Relaxed structures: Sr4Cu2Al3

Films of Sr4Cu2Al3 with (110) faces were cut to different thicknesses. Each has the bulk's composition, and bare surfaces. Indices refer to the conventional cell of the ordered crystal (C2/m). The in-plane lattice was held at the bulk's, and all atoms relaxed.

Sr4Cu2Al3 (C2/m), relaxed in r2SCAN:
{"group": "C2/m", "cell": {"a": 16.953, "b": 4.042, "c": 7.856, "beta": 108.76}, "sites": [["Al", "2a", 0, 0, 0], ["Al", "4i", 0.0945, 0, 0.7745], ["Cu", "4i", 0.0799, 0.5, 0.958], ["Sr", "4i", 0.0781, 0.5, 0.3902], ["Sr", "4i", 0.2344, 0, 0.1944]]}

The (110) surface of Sr4Cu2Al3 (C2/m), 7.8 Å film, relaxed in r2SCAN:
18
Lattice="7.856 -0.0039 0 -2.7199 8.278 0 0 0 20.1605" pbc="T T F"
Sr 4.198 0.54 6.576
Sr -0.079 4.855 7.136
Cu -1.34 8.117 7.669
Al 7.367 1.305 8.009
Al 5.411 3.022 8.343
Sr 4.245 6.144 8.353
Sr 2.384 2.542 9.371
Al 0.079 7.291 9.357
Cu 0.592 0.216 10.072
Cu -0.593 2.781 10.088
Sr 5.47 0.452 10.79
Al 5.056 3.981 10.803
Sr 0.889 5.128 11.807
Al -0.276 8.25 11.817
Al 0.487 1.689 12.152
Cu 6.474 3.154 12.491
Sr 5.213 6.417 13.025
Sr 3.656 2.454 13.584

The (110) surface of Sr4Cu2Al3 (C2/m), 7.8 Å film, relaxed in PBEsol:
18
Lattice="7.7232 0 0 -2.6699 8.159 0 0 0 20.1605" pbc="T T F"
Sr 4.119 0.535 6.58
Sr -0.128 4.766 7.157
Cu -1.316 7.929 7.714
Al 7.211 1.249 8.096
Al 5.256 2.987 8.352
Sr 4.019 6.054 8.377
Sr 2.29 2.434 9.331
Al 0.227 7.138 9.337
Cu 0.616 0.019 10.109
Cu -0.616 2.936 10.052
Sr 5.433 0.521 10.83
Al 4.826 3.976 10.823
Sr 1.034 5.06 11.784
Al -0.202 8.127 11.808
Al 0.512 1.706 12.064
Cu 6.369 3.185 12.446
Sr 5.182 6.348 13.004
Sr 3.604 2.42 13.581

The (110) surface of Sr4Cu2Al3 (C2/m), 11.7 Å film, relaxed in r2SCAN:
27
Lattice="7.856 -0.0039 0 -2.7199 8.278 0 0 0 24.0468" pbc="T T F"
Sr 4.677 0.519 6.557
Cu -1.567 7.878 6.694
Sr 0.176 4.758 7.132
Al -0.108 0.998 8.25
Al 5.654 2.88 8.527
Sr 4.627 5.987 8.647
Al -0.329 7.789 8.649
Sr 2.678 2.667 9.75
Cu -0.252 2.852 9.819
Cu 0.894 0.192 10.515
Sr 5.216 0.248 10.582
Sr 0.173 5.663 11.096
Al 5.564 3.469 11.358
Al -0.001 1.999 12.023
Al 2.29 0.524 12.688
Sr 4.961 6.608 12.95
Sr 2.638 3.745 13.465
Cu -0.896 3.805 13.532
Cu 0.25 1.145 14.227
Sr 5.176 1.326 14.297
Al 5.463 4.482 15.398
Sr 0.507 6.284 15.4
Al 2.2 1.113 15.52
Al 0.107 2.999 15.797
Sr 4.958 7.513 16.915
Cu -1.155 4.397 17.353
Sr 3.177 3.474 17.49

The (110) surface of Sr4Cu2Al3 (C2/m), 11.7 Å film, relaxed in PBEsol:
27
Lattice="7.7232 0 0 -2.6699 8.159 0 0 0 24.0468" pbc="T T F"
Sr 4.578 0.398 6.548
Cu -1.517 7.645 6.717
Sr 0.161 4.631 7.151
Al -0.108 0.962 8.204
Al 5.483 2.782 8.433
Sr 4.556 5.867 8.701
Al -0.296 7.644 8.694
Sr 2.586 2.617 9.779
Cu -0.336 2.793 9.809
Cu 0.841 0.174 10.502
Sr 5.141 0.242 10.568
Sr 0.178 5.556 11.116
Al 5.422 3.426 11.392
Al 0 1.97 12.023
Al 2.302 0.514 12.655
Sr 4.875 6.543 12.931
Sr 2.582 3.698 13.479
Cu -0.841 3.766 13.545
Cu 0.336 1.147 14.238
Sr 5.137 1.324 14.268
Sr 0.497 6.232 15.346
Al 5.35 4.455 15.352
Al 2.241 1.158 15.614
Al 0.108 2.978 15.843
Sr 4.892 7.468 16.896
Cu -1.153 4.454 17.33
Sr 3.145 3.542 17.499

The (110) surface of Sr4Cu2Al3 (C2/m), 15.5 Å film, relaxed in r2SCAN:
36
Lattice="7.856 -0.0039 0 -2.7199 8.278 0 0 0 27.9332" pbc="T T F"
Sr 4.577 1.007 6.543
Cu -1.391 8.182 6.565
Sr 0.281 5.144 6.863
Al -0.058 1.273 8.072
Sr 4.599 6.232 8.189
Al 5.938 3.26 8.649
Al -0.371 8.006 8.656
Sr 2.708 2.94 9.662
Cu -0.265 2.532 10.185
Sr 5.264 0.296 10.438
Cu 0.808 0.355 10.433
Sr 0.052 5.637 10.915
Al 5.535 3.422 11.443
Al 2.396 0.559 12.298
Al 0.003 1.988 12.506
Sr 4.895 6.701 12.898
Cu -1.205 4.015 13.509
Sr 2.747 3.754 13.569
Cu 1.202 0.981 14.424
Sr 5.107 1.238 14.364
Sr 0.239 6.57 15.035
Al -0.005 3.008 15.428
Al 5.457 4.434 15.635
Al 2.319 1.57 16.49
Sr 5.082 7.633 17.018
Cu -0.811 4.641 17.5
Sr 2.589 4.696 17.495
Cu 0.262 2.464 17.749
Sr 5.145 2.052 18.271
Al 1.916 1.732 19.284
Al 5.505 5.264 19.277
Sr 0.535 7.039 19.744
Al 0.056 3.723 19.861
Sr 4.853 8.126 21.07
Sr 3.276 3.985 21.39
Cu -1.332 5.093 21.368

The (110) surface of Sr4Cu2Al3 (C2/m), 15.5 Å film, relaxed in PBEsol:
36
Lattice="7.7232 0 0 -2.6699 8.159 0 0 0 27.9332" pbc="T T F"
Sr 4.468 0.951 6.606
Cu -1.326 7.989 6.641
Sr 0.266 5.005 6.974
Al -0.04 1.264 8.075
Sr 4.522 6.158 8.305
Al 5.759 3.194 8.652
Al -0.316 7.845 8.752
Sr 2.644 2.88 9.705
Cu -0.273 2.549 10.17
Cu 0.759 0.347 10.461
Sr 5.209 0.303 10.472
Sr 0.08 5.543 10.993
Al 5.387 3.399 11.462
Al 2.408 0.543 12.294
Al 0.003 1.961 12.478
Sr 4.816 6.613 12.906
Cu -1.179 3.963 13.524
Sr 2.684 3.701 13.584
Sr 5.039 1.224 14.349
Cu 1.179 0.962 14.409
Sr 0.237 6.472 15.028
Al -0.003 2.964 15.455
Al 5.316 4.382 15.639
Al 2.336 1.527 16.471
Sr 4.973 7.542 16.94
Cu -0.759 4.578 17.472
Sr 2.514 4.622 17.461
Cu 0.273 2.376 17.763
Sr 5.079 2.046 18.228
Al 5.369 5.239 19.182
Al 1.964 1.731 19.281
Sr 0.531 6.926 19.628
Al 0.04 3.662 19.858
Sr 4.788 8.079 20.96
Sr 3.255 3.975 21.327
Cu -1.344 5.095 21.292
